Relaxed structures: CdHg3ZnTe5

In CdHg3ZnTe5, every Zn atom was replaced by Be or Mg. Each began in the structure of CdHg3ZnTe5, and the atoms and the lattice relaxed within its symmetry.

CdHg3ZnTe5 (R3m), relaxed in PBEsol (VASP):
{"group": "R3m", "cell": {"a": 4.544, "c": 55.673}, "sites": [["Cd", "3a", 0, 0, 0.2025], ["Hg", "3a", 0, 0, 0.3994], ["Hg", "3a", 0, 0, 0.801], ["Hg", "3a", 0, 0, 0.9979], ["Te", "3a", 0, 0, 0.0483], ["Te", "3a", 0, 0, 0.2531], ["Te", "3a", 0, 0, 0.4499], ["Te", "3a", 0, 0, 0.6469], ["Te", "3a", 0, 0, 0.8516], ["Zn", "3a", 0, 0, 0.5996]]}

CdHg3ZnTe5 (R3m), relaxed in SOGGA11 (VASP):
{"group": "R3m", "cell": {"a": 4.71, "c": 57.867}, "sites": [["Cd", "3a", 0, 0, 0.2024], ["Hg", "3a", 0, 0, 0.3994], ["Hg", "3a", 0, 0, 0.8008], ["Hg", "3a", 0, 0, 0.998], ["Te", "3a", 0, 0, 0.0483], ["Te", "3a", 0, 0, 0.2531], ["Te", "3a", 0, 0, 0.4498], ["Te", "3a", 0, 0, 0.647], ["Te", "3a", 0, 0, 0.8513], ["Zn", "3a", 0, 0, 0.6]]}

CdHg3ZnTe5 (R3m), relaxed in vdW-DF2 (VASP):
{"group": "R3m", "cell": {"a": 4.79, "c": 58.795}, "sites": [["Cd", "3a", 0, 0, 0.7974], ["Hg", "3a", 0, 0, 0.0023], ["Hg", "3a", 0, 0, 0.1985], ["Hg", "3a", 0, 0, 0.6005], ["Te", "3a", 0, 0, 0.1479], ["Te", "3a", 0, 0, 0.3537], ["Te", "3a", 0, 0, 0.55], ["Te", "3a", 0, 0, 0.7473], ["Te", "3a", 0, 0, 0.9519], ["Zn", "3a", 0, 0, 0.4005]]}

CdHg3ZnTe5 (R3m), relaxed in LDA (SIESTA):
{"group": "R3m", "cell": {"a": 4.511, "c": 55.214}, "sites": [["Cd", "3a", 0, 0, 0.7974], ["Hg", "3a", 0, 0, 0.0022], ["Hg", "3a", 0, 0, 0.1988], ["Hg", "3a", 0, 0, 0.6005], ["Te", "3a", 0, 0, 0.1483], ["Te", "3a", 0, 0, 0.3531], ["Te", "3a", 0, 0, 0.5501], ["Te", "3a", 0, 0, 0.747], ["Te", "3a", 0, 0, 0.9517], ["Zn", "3a", 0, 0, 0.4009]]}

CdHg3BeTe5 (R3m), relaxed in PBEsol (VASP):
{"group": "R3m", "cell": {"a": 4.482, "c": 55.196}, "sites": [["Be", "3a", 0, 0, 0.3998], ["Cd", "3a", 0, 0, 0.7953], ["Hg", "3a", 0, 0, 0.0039], ["Hg", "3a", 0, 0, 0.1981], ["Hg", "3a", 0, 0, 0.601], ["Te", "3a", 0, 0, 0.1474], ["Te", "3a", 0, 0, 0.3561], ["Te", "3a", 0, 0, 0.5505], ["Te", "3a", 0, 0, 0.7444], ["Te", "3a", 0, 0, 0.9534]]}

CdHg3BeTe5 (R3m), relaxed in vdW-DF2 (VASP):
{"group": "R3m", "cell": {"a": 4.706, "c": 58.215}, "sites": [["Be", "3a", 0, 0, 0.6008], ["Cd", "3a", 0, 0, 0.2051], ["Hg", "3a", 0, 0, 0.399], ["Hg", "3a", 0, 0, 0.8026], ["Hg", "3a", 0, 0, 0.9956], ["Te", "3a", 0, 0, 0.0459], ["Te", "3a", 0, 0, 0.2556], ["Te", "3a", 0, 0, 0.4495], ["Te", "3a", 0, 0, 0.6427], ["Te", "3a", 0, 0, 0.8532]]}

CdHg3MgTe5 (R3m), relaxed in r2SCAN (VASP):
{"group": "R3m", "cell": {"a": 4.638, "c": 56.583}, "sites": [["Cd", "3a", 0, 0, 0.2007], ["Hg", "3a", 0, 0, 0.3997], ["Hg", "3a", 0, 0, 0.8002], ["Hg", "3a", 0, 0, 0.9994], ["Mg", "3a", 0, 0, 0.5995], ["Te", "3a", 0, 0, 0.0495], ["Te", "3a", 0, 0, 0.2511], ["Te", "3a", 0, 0, 0.45], ["Te", "3a", 0, 0, 0.6491], ["Te", "3a", 0, 0, 0.8507]]}

CdHg3MgTe5 (R3m), relaxed in PBEsol (VASP):
{"group": "R3m", "cell": {"a": 4.601, "c": 56.101}, "sites": [["Cd", "3a", 0, 0, 0.7995], ["Hg", "3a", 0, 0, 0.0005], ["Hg", "3a", 0, 0, 0.1998], ["Hg", "3a", 0, 0, 0.6003], ["Mg", "3a", 0, 0, 0.4004], ["Te", "3a", 0, 0, 0.1494], ["Te", "3a", 0, 0, 0.3506], ["Te", "3a", 0, 0, 0.55], ["Te", "3a", 0, 0, 0.7492], ["Te", "3a", 0, 0, 0.9503]]}

CdHg3MgTe5 (R3m), relaxed in vdW-DF2 (VASP):
{"group": "R3m", "cell": {"a": 4.824, "c": 58.967}, "sites": [["Cd", "3a", 0, 0, 0.2017], ["Hg", "3a", 0, 0, 0.3996], ["Hg", "3a", 0, 0, 0.801], ["Hg", "3a", 0, 0, 0.9984], ["Mg", "3a", 0, 0, 0.5991], ["Te", "3a", 0, 0, 0.0488], ["Te", "3a", 0, 0, 0.252], ["Te", "3a", 0, 0, 0.4501], ["Te", "3a", 0, 0, 0.6476], ["Te", "3a", 0, 0, 0.8517]]}

CdHg3MgTe5 (R3m), relaxed in LDA (SIESTA):
{"group": "R3m", "cell": {"a": 4.565, "c": 55.577}, "sites": [["Cd", "3a", 0, 0, 0.2006], ["Hg", "3a", 0, 0, 0.3997], ["Hg", "3a", 0, 0, 0.8003], ["Hg", "3a", 0, 0, 0.9993], ["Mg", "3a", 0, 0, 0.5995], ["Te", "3a", 0, 0, 0.0496], ["Te", "3a", 0, 0, 0.2508], ["Te", "3a", 0, 0, 0.45], ["Te", "3a", 0, 0, 0.6495], ["Te", "3a", 0, 0, 0.8506]]}
